Relaxed structures: ZnLa2O4

In ZnLa2O4, every La atom was replaced by Al or Lu. Each began in the structure of ZnLa2O4, and the atoms and the lattice relaxed within its symmetry.

ZnLu2O4 (I4/mmm), held on the lattice of ZnLa2O4, relaxed in PBEsol (VASP):
{"group": "I4/mmm", "cell": {"a": 3.891, "c": 12.551}, "sites": [["Lu", "4e", 0, 0, 0.3622], ["O", "4c", 0, 0.5, 0], ["O", "4e", 0, 0, 0.1905], ["Zn", "2a", 0, 0, 0]]}
